Relaxed structures: MgCd3Zn4O8

One point defect at a time was put into MgCd3Zn4O8: O vacancy (site 5 of 8); O vacancy (site 7 of 8). The perfect cell has 48 atoms. Its lattice was held, and the atoms relaxed.

A neutral O vacancy (site 5 of 8) in MgCd3Zn4O8 (P3m1), 48-atom cell, relaxed in PBE (VASP):
{"group": "P31m", "cell": {"a": 5.884, "c": 22.435}, "sites": [["Cd", "1a", 0, 0, 0.3699], ["Cd", "1a", 0, 0, 0.65], ["Cd", "1a", 0, 0, 0.8828], ["Cd", "2b", "1/3", "2/3", 0.3753], ["Cd", "2b", "1/3", "2/3", 0.6225], ["Cd", "2b", "1/3", "2/3", 0.8804], ["Mg", "3c", 0, 0.666, 0.0077], ["O", "1a", 0, 0, 0.2145], ["O", "1a", 0, 0, 0.4698], ["O", "1a", 0, 0, 0.982], ["O", "2b", "1/3", "2/3", 0.2138], ["O", "2b", "1/3", "2/3", 0.4756], ["O", "2b", "1/3", "2/3", 0.7252], ["O", "2b", "1/3", "2/3", 0.9807], ["O", "3c", 0, 0.6612, 0.3301], ["O", "3c", 0, 0.6667, 0.0961], ["O", "3c", 0, 0.6711, 0.8374], ["O", "3c", 0, 0.6931, 0.5899], ["Zn", "1a", 0, 0, 0.1255], ["Zn", "2b", "1/3", "2/3", 0.125], ["Zn", "3c", 0, 0.6602, 0.7496], ["Zn", "3c", 0, 0.6649, 0.2419], ["Zn", "3c", 0, 0.676, 0.5015]]}

A neutral O vacancy (site 7 of 8) in MgCd3Zn4O8 (P3m1), 48-atom cell, relaxed in PBE (VASP):
{"group": "P31m", "cell": {"a": 5.884, "c": 22.435}, "sites": [["Cd", "1a", 0, 0, 0.3717], ["Cd", "1a", 0, 0, 0.6263], ["Cd", "1a", 0, 0, 0.9041], ["Cd", "2b", "1/3", "2/3", 0.3706], ["Cd", "2b", "1/3", "2/3", 0.6312], ["Cd", "2b", "1/3", "2/3", 0.8789], ["Mg", "3c", 0, 0.643, 0.0066], ["O", "1a", 0, 0, 0.2115], ["O", "1a", 0, 0, 0.4713], ["O", "1a", 0, 0, 0.7258], ["O", "2b", "1/3", "2/3", 0.2118], ["O", "2b", "1/3", "2/3", 0.4701], ["O", "2b", "1/3", "2/3", 0.731], ["O", "2b", "1/3", "2/3", 0.9825], ["O", "3c", 0, 0.6617, 0.5862], ["O", "3c", 0, 0.6678, 0.3275], ["O", "3c", 0, 0.6685, 0.0942], ["O", "3c", 0, 0.6897, 0.8451], ["Zn", "1a", 0, 0, 0.1231], ["Zn", "2b", "1/3", "2/3", 0.1236], ["Zn", "3c", 0, 0.6647, 0.4984], ["Zn", "3c", 0, 0.6675, 0.2398], ["Zn", "3c", 0, 0.6749, 0.757]]}
